Relaxed structures: As8Te3

Hydrostatic pressure was applied to As8Te3. The atoms and the lattice relaxed at each pressure.

As8Te3 (R-3m), at 0.5 GPa, relaxed in r2SCAN+D3(BJ) (VASP):
{"group": "R-3m", "cell": {"a": 3.879, "c": 60.288}, "sites": [["As", "6c", 0, 0, 0.1011], ["As", "6c", 0, 0, 0.1769], ["As", "6c", 0, 0, 0.3649], ["As", "6c", 0, 0, 0.455], ["Te", "3a", 0, 0, 0], ["Te", "6c", 0, 0, 0.2745]]}

As8Te3 (R-3m), at 0.5 GPa, relaxed in rev-vdW-DF2 (VASP):
{"group": "R-3m", "cell": {"a": 3.933, "c": 59.573}, "sites": [["As", "6c", 0, 0, 0.1003], ["As", "6c", 0, 0, 0.1772], ["As", "6c", 0, 0, 0.3655], ["As", "6c", 0, 0, 0.4549], ["Te", "3a", 0, 0, 0], ["Te", "6c", 0, 0, 0.2732]]}

As8Te3 (R-3m), at 1 GPa, relaxed in r2SCAN+D3(BJ) (VASP):
{"group": "R-3m", "cell": {"a": 3.875, "c": 59.71}, "sites": [["As", "6c", 0, 0, 0.101], ["As", "6c", 0, 0, 0.177], ["As", "6c", 0, 0, 0.3652], ["As", "6c", 0, 0, 0.4551], ["Te", "3a", 0, 0, 0], ["Te", "6c", 0, 0, 0.274]]}

As8Te3 (R-3m), at 1 GPa, relaxed in rev-vdW-DF2 (VASP):
{"group": "R-3m", "cell": {"a": 3.925, "c": 59.211}, "sites": [["As", "6c", 0, 0, 0.1003], ["As", "6c", 0, 0, 0.1773], ["As", "6c", 0, 0, 0.3657], ["As", "6c", 0, 0, 0.455], ["Te", "3a", 0, 0, 0], ["Te", "6c", 0, 0, 0.273]]}

As8Te3 (R-3m), at 2 GPa, relaxed in r2SCAN+D3(BJ) (VASP):
{"group": "R-3m", "cell": {"a": 3.865, "c": 58.766}, "sites": [["As", "6c", 0, 0, 0.1007], ["As", "6c", 0, 0, 0.1771], ["As", "6c", 0, 0, 0.3655], ["As", "6c", 0, 0, 0.4552], ["Te", "3a", 0, 0, 0], ["Te", "6c", 0, 0, 0.2732]]}

As8Te3 (R-3m), at 2 GPa, relaxed in rev-vdW-DF2 (VASP):
{"group": "R-3m", "cell": {"a": 3.911, "c": 58.585}, "sites": [["As", "6c", 0, 0, 0.1003], ["As", "6c", 0, 0, 0.1774], ["As", "6c", 0, 0, 0.3659], ["As", "6c", 0, 0, 0.4552], ["Te", "3a", 0, 0, 0], ["Te", "6c", 0, 0, 0.2724]]}
